Trigonal Ti3MoSi4C8 from first principles

The starting structure is that of SiC (R3m), with 3/8 of the Si replaced by Ti and 1/8 of the Si replaced by Mo in one ordered arrangement.

Structure relaxed by r2SCAN in the program VASP. Relaxed separately: PBEsol (Quantum ESPRESSO) and the machine-learned potential PET-OMat-S.

Computing times, on virtual CPUs of a shared Intel Xeon server
Method | k-points | One run
r2SCAN (VASP) | 12×12×12 | not given
PBEsol (Quantum ESPRESSO) | 12×12×12 | 8.6 min on 16 CPUs
MS1 (VASP) | 12×12×12 | not given
PET-OMat-S | n/a | under 1 s on 1 CPU
One run is the wall time to compute the 16-atom cell from scratch, at fixed geometry with those k-points, plus any analysis of its bands, orbitals and charges, which differs between methods.

The formation energy's elemental references include diamond-cubic C. The density of states is a broadened average over interpolated bands, and can be 20% or more from the value at the Fermi level itself. The k-mesh alone can make changes of about 3% in the density of states, so its trend here is hardly resolved.

The crystal is trigonal (R3m). Its primitive cell in POSCAR format:
Ti3MoSi4C8
1.0
1.5814 2.7391 0
-1.5814 2.7391 0
0 -1.826 21.5723
C Si Ti Mo
8 4 3 1
Direct
0.9665 0.9665 0.8994
0.4716 0.4716 0.4147
0.0938 0.0938 0.2813
0.7221 0.7221 0.1664
0.8434 0.8434 0.5302
0.3442 0.3442 0.0326
0.2615 0.2615 0.7844
0.5487 0.5487 0.6462
0.8729 0.8729 0.6188
0.5006 0.5006 0.5019
0.2916 0.2916 0.8749
0.7514 0.7514 0.2543
0.3761 0.3761 0.1282
0.9992 0.9992 0.9976
0.126 0.126 0.3779
0.5813 0.5813 0.744

Property | Method and value
Formation energy (eV/atom) | r2SCAN gives −0.142, PBEsol gives −0.016, PET-OMat-S gives −0.021
Volume per atom (Å³) | r2SCAN gives 11.68, PBEsol gives 11.53, PET-OMat-S gives 11.83
Bulk modulus (GPa) | PET-OMat-S gives 180
Density of states within 0.4 eV of E_F (states/eV per atom) | r2SCAN gives 0.22, PBEsol gives 0.23

It has no band gap in r2SCAN, and the states at the Fermi level are mainly Ti d and Mo d.

At 0 K, PET-OMat-S finds no imaginary vibration in a supercell of 64 atoms.